SnSiP2 (Cm)

SnSiP2 was derived from SiP (R3m) by replacing 50% of the Si by Sn in an ordered pattern.

We optimised the atoms and lattice with plane-wave r2SCAN+D3(BJ) in our DFT code, keeping the symmetry. We then ran the hybrid HSE06+D3(BJ) (VASP) and TASK (VASP) on the result. For comparison we relaxed it with rVV10 (our DFT code).

Computing times, on virtual CPUs of a shared Intel Xeon server
Method | k-points | One run
r2SCAN+D3(BJ) (our DFT code) | 6×6×4 | 2.3 min on 1 CPU
rVV10 (our DFT code) | 6×6×4 | 82 s on 1 CPU
TASK (VASP) | 6×6×4 | not given
r2SCAN+rVV10 (our DFT code) | 6×6×4 | 74 s on 1 CPU
HISS (our DFT code) | 3×3×2 | 1.8 min on 1 CPU
HSE06+D3(BJ) (VASP) | 6×6×4 | not given
One run is the wall time to compute the 12-atom cell from scratch, at fixed geometry with those k-points, plus any analysis of its bands, orbitals and charges, which differs between methods. HSE06+D3(BJ) (VASP) takes its exact exchange from every second k-point along each axis.

The formation energy's elemental references include orthorhombic P. TASK is a meta-GGA for band gaps, whose exchange depends strongly on the kinetic energy density, with LDA correlation. The density of states is a broadened average over interpolated bands, and can be 20% or more from the value at the Fermi level itself.

The crystal is monoclinic (Cm). Its primitive cell in POSCAR format:
SnSiP2
1.0
-5.5508 3.2046 0.0008
5.5509 3.2048 -0.0016
-1.8489 -1.0675 -7.8985
Sn Si P
3 3 6
Direct
0.9994 0.9956 0.9876
0.334 0.6629 0.9876
0.6667 0.4312 0.2934
0.6667 0.3209 0.9615
0.9995 0.1055 0.3179
0.3338 0.7726 0.3179
0.9791 0.2794 0.8369
0.3542 0.9669 0.8369
0.6667 0.5909 0.8355
0.6667 0.8357 0.4395
0.0235 0.4797 0.4388
0.3099 0.1229 0.4388

At 0 K, r2SCAN+D3(BJ) finds no imaginary vibration at the zone centre. Its r2SCAN+D3(BJ) energy of mixing from SiP and SnP in the R3m structure is +30 meV/atom.

Property | Method and value
Band gap (eV) | r2SCAN+D3(BJ) gives 0.24, HSE06+D3(BJ) gives 0.60, rVV10 gives 0.00, TASK gives 0.64
Formation energy (eV/atom) | r2SCAN+D3(BJ) gives −0.043, rVV10 gives −0.021
Volume per atom (Å³) | r2SCAN+D3(BJ) gives 23.42, rVV10 gives 24.19
Density of states within 0.4 eV of E_F (states/eV per atom) | rVV10 gives 0.09